Relaxed structures: CoSi2

One point defect at a time was put into CoSi2: Co vacancy; N interstitial. The perfect cell has 24 atoms. Its lattice was held, and the atoms relaxed.

A neutral N interstitial in CoSi2 (Fm-3m), 24-atom cell, relaxed in PBEsol (VASP):
{"group": "Imm2", "cell": {"a": 7.514, "b": 10.627, "c": 7.514}, "sites": [["Co", "4c", 0.2434, 0, 0.2488], ["Co", "4c", 0.2493, 0.5, 0.2506], ["Co", "4d", 0, 0.2544, 0.4973], ["Co", "4d", 0, 0.2561, 0.0016], ["N", "2a", 0, 0, 0.7589], ["Si", "4d", 0, 0.1297, 0.2489], ["Si", "4d", 0, 0.1568, 0.7497], ["Si", "4d", 0, 0.38, 0.2501], ["Si", "4d", 0, 0.384, 0.7492], ["Si", "8e", 0.2491, 0.1264, 0.4966], ["Si", "8e", 0.2494, 0.128, 0.0031]]}
